Relaxed structures: KTiS2

Films of KTiS2 with (11-20) faces were cut to different thicknesses. Each has the bulk's composition, and bare surfaces. The in-plane lattice was held at the bulk's, and all atoms relaxed.

The (11-20) surface of KTiS2 (R3m), 3.5 Å film, relaxed in r2SCAN:
8
Lattice="7.6717 -0.0226 0 -1.66 5.9879 0 0 0 14.7633" pbc="T T F"
K 7.026 2.206 6.129
S 2.249 0.395 6.295
S 4.127 4.066 6.294
Ti 2.358 5.224 7.344
Ti 3.188 2.23 7.419
S 4.957 1.072 8.469
S 1.419 3.389 8.468
K 6.196 5.2 8.634

The (11-20) surface of KTiS2 (R3m), 3.5 Å film, relaxed in PBEsol:
8
Lattice="7.622 0.0001 0 -1.6318 5.8863 0 0 0 14.7633" pbc="T T F"
K 6.986 2.193 6.143
S 2.207 0.388 6.326
S 4.141 4.019 6.325
Ti 2.358 5.146 7.342
Ti 3.174 2.203 7.421
S 4.956 1.075 8.438
S 1.391 3.331 8.437
K 6.17 5.136 8.62

The (11-20) surface of KTiS2 (R3m), 3.5 Å film, relaxed in r2SCAN+D3(BJ):
8
Lattice="7.6246 -0.0185 0 -1.6468 5.9403 0 0 0 14.7633" pbc="T T F"
K 6.982 2.197 6.117
S 2.225 0.387 6.288
S 4.115 4.039 6.287
Ti 2.347 5.183 7.345
Ti 3.17 2.213 7.418
S 4.938 1.069 8.476
S 1.402 3.357 8.476
K 6.158 5.167 8.646

The (11-20) surface of KTiS2 (R3m), 5.3 Å film, relaxed in r2SCAN:
12
Lattice="7.6717 -0.0226 0 -1.66 5.9879 0 0 0 16.5266" pbc="T T F"
K -0.747 3.12 5.867
S 3.909 4.11 6.395
S 0.906 5.816 6.372
Ti 3.217 1.978 7.004
S 5.112 1.244 8.263
S 1.3 2.735 8.263
Ti 2.386 4.979 8.263
K 6.076 5.697 8.263
Ti 3.217 1.978 9.522
S 3.909 4.11 10.131
S 0.906 5.816 10.154
K -0.747 3.12 10.66

The (11-20) surface of KTiS2 (R3m), 5.3 Å film, relaxed in PBEsol:
12
Lattice="7.622 0.0001 0 -1.6318 5.8863 0 0 0 16.5266" pbc="T T F"
K -0.738 3.061 5.897
S 3.896 4.072 6.407
S 0.917 5.709 6.378
Ti 3.2 1.954 7.005
S 5.08 1.245 8.263
S 1.301 2.69 8.263
Ti 2.389 4.903 8.263
K -1.558 5.636 8.263
Ti 3.2 1.954 9.521
S 3.896 4.072 10.12
S 0.917 5.709 10.149
K -0.738 3.061 10.629

The (11-20) surface of KTiS2 (R3m), 5.3 Å film, relaxed in r2SCAN+D3(BJ):
12
Lattice="7.6246 -0.0185 0 -1.6468 5.9403 0 0 0 16.5266" pbc="T T F"
K -0.739 3.062 5.864
S 3.892 4.098 6.391
S 0.895 5.773 6.365
Ti 3.197 1.973 7.003
S 5.092 1.251 8.263
S 1.282 2.719 8.263
Ti 2.373 4.95 8.263
K 6.049 5.633 8.263
Ti 3.197 1.973 9.523
S 3.892 4.098 10.136
S 0.895 5.773 10.161
K -0.739 3.062 10.663

The (11-20) surface of KTiS2 (R3m), 7.1 Å film, relaxed in r2SCAN:
16
Lattice="7.6717 -0.0226 0 -1.66 5.9879 0 0 0 18.29" pbc="T T F"
K 0.797 3.191 5.154
S 2.567 0.261 6.226
S 3.542 3.988 6.18
Ti 3.227 2.12 7.508
K 5.799 5.738 7.647
Ti 2.048 4.889 8.003
S 1.085 2.715 8.392
S 4.781 0.904 8.828
S 3.951 3.898 9.461
S 0.256 5.709 9.898
Ti 2.878 1.895 10.287
K 6.629 2.744 10.643
Ti 2.397 5.114 10.782
S 4.372 0.994 12.11
S 1.737 3.255 12.064
K 1.627 0.197 13.136

The (11-20) surface of KTiS2 (R3m), 7.1 Å film, relaxed in PBEsol:
16
Lattice="7.622 0.0001 0 -1.6318 5.8863 0 0 0 18.29" pbc="T T F"
K 0.665 3.108 5.265
S 2.457 0.055 6.199
S 3.547 3.989 6.231
Ti 3.12 1.993 7.197
K 5.812 5.607 7.739
Ti 2.144 4.906 8.186
S 1.222 2.623 8.382
S 4.794 1.209 8.523
S 3.978 4.152 9.767
S 0.406 5.566 9.908
Ti 2.96 1.962 10.104
K 6.628 2.664 10.551
Ti 2.304 4.936 11.093
S 4.363 1.046 12.059
S 1.641 2.999 12.09
K 1.481 0.165 13.025

The (11-20) surface of KTiS2 (R3m), 7.1 Å film, relaxed in r2SCAN+D3(BJ):
16
Lattice="7.6246 -0.0185 0 -1.6468 5.9403 0 0 0 18.29" pbc="T T F"
K 0.769 3.137 5.181
S 2.548 0.264 6.222
S 3.531 3.971 6.174
Ti 3.217 2.114 7.508
K 5.772 5.693 7.647
Ti 2.038 4.857 7.999
S 1.075 2.692 8.394
S 4.763 0.903 8.833
S 3.94 3.873 9.457
S 0.251 5.662 9.896
Ti 2.861 1.887 10.291
K 6.595 2.723 10.643
Ti 2.394 5.084 10.782
S 4.355 1.001 12.116
S 1.724 3.234 12.068
K 1.592 0.167 13.109
